Relaxed structures from a DFT study of Sn on As's site in As2Te3 (C2/m)

They can include metastable forms and reference structures, such as a clean host or a free molecule. Learned potentials proposed many of the starting structures, and made any amorphous part.

A periodic cell (As19SnTe30, net moment 1 μB), relaxed in DD-RSH-CAM:
50
Lattice="-0.8559 0 9.9521 7.3066 -10.0542 0.0239 7.3066 10.0542 0.0239" pbc="T T T"
Te 5.355 -6.073 0.355
Te 5.444 -2.1 0.438
Te 12.644 0.004 0.398
Te 5.443 2.101 0.435
Te 5.361 6.077 0.355
As 10.141 -4.009 1.421
As 2.881 -2.034 1.45
As 10.132 0.002 1.42
As 2.877 2.029 1.443
As 10.134 4.01 1.418
Te 7.476 -4.037 2.724
Te 7.42 0 2.703
Te 7.47 4.038 2.72
Te 7.537 -8.029 2.755
Te 7.535 8.032 2.751
Te 3.668 -4.057 3.364
Te 10.916 -2.014 3.389
Te 3.675 0 3.395
Te 10.909 2.018 3.391
Te 3.678 4.058 3.364
As 8.442 -1.996 4.197
As 1.212 0 4.231
As 8.434 1.996 4.194
As 8.524 -6.024 4.254
As 8.513 6.025 4.253
As 5.265 -2.104 5.702
As 5.267 2.108 5.702
As 5.311 -6.058 5.794
As 12.594 0.003 5.793
As 5.304 6.059 5.789
Te 2.787 -2.088 6.523
Te 2.79 2.09 6.524
Te 10.132 -4.014 6.624
Te 10.106 0.002 6.566
Te 10.136 4.018 6.621
Te 6.289 -0.001 7.083
Te 6.285 -8.065 7.278
Te 6.283 -4.042 7.268
Te 6.283 4.047 7.266
Te 6.283 8.065 7.272
Sn 3.586 -0.001 8.548
As 3.593 -4.087 8.597
As 10.864 -1.99 8.577
As 10.864 1.992 8.576
As 3.597 4.087 8.599
Te 8.371 -6.037 9.635
Te 8.351 -2.003 9.62
Te 8.349 2.003 9.617
Te 8.365 6.037 9.631
Te 0.923 0 9.772

A periodic cell (As19SnTe30, charge -1), relaxed in DD-RSH-CAM:
50
Lattice="-0.8559 0 9.9521 7.3066 -10.0542 0.0239 7.3066 10.0542 0.0239" pbc="T T T"
Te 5.341 -6.067 0.355
Te 5.458 -2.103 0.433
Te 12.656 0 0.426
Te 5.458 2.101 0.434
Te 5.341 6.069 0.358
As 10.121 -4.034 1.427
As 2.904 -2.002 1.425
As 10.138 0.001 1.411
As 2.902 1.996 1.425
As 10.121 4.032 1.426
Te 7.434 -0.001 2.724
Te 7.556 -8.024 2.77
Te 7.484 -4.05 2.754
Te 7.483 4.049 2.752
Te 7.553 8.023 2.767
Te 3.687 -4.077 3.357
Te 10.921 -2.003 3.376
Te 3.694 -0.001 3.39
Te 10.92 2.002 3.376
Te 3.692 4.075 3.357
As 8.458 -1.994 4.213
As 1.232 -0.002 4.237
As 8.458 1.991 4.212
As 8.55 -6.033 4.271
As 8.546 6.032 4.269
As 5.279 -2.13 5.732
As 5.279 2.134 5.73
As 5.298 -6.07 5.805
As 12.579 -0.002 5.785
As 5.293 6.067 5.803
Te 2.79 -2.122 6.486
Te 10.08 0 6.539
Te 2.791 2.123 6.486
Te 10.123 -4 6.634
Te 10.127 3.998 6.63
Te 6.357 -0.001 7.051
Te 6.281 -8.083 7.268
Te 6.274 -4.071 7.285
Te 6.275 4.071 7.285
Te 6.28 8.078 7.266
Sn 3.648 -0.001 8.492
As 3.59 -4.074 8.597
As 10.841 -2 8.601
As 10.842 1.998 8.6
As 3.591 4.072 8.601
Te 8.368 -6.06 9.642
Te 8.325 -2.003 9.616
Te 8.325 2.001 9.614
Te 8.366 6.058 9.64
Te 0.947 -0.001 9.761
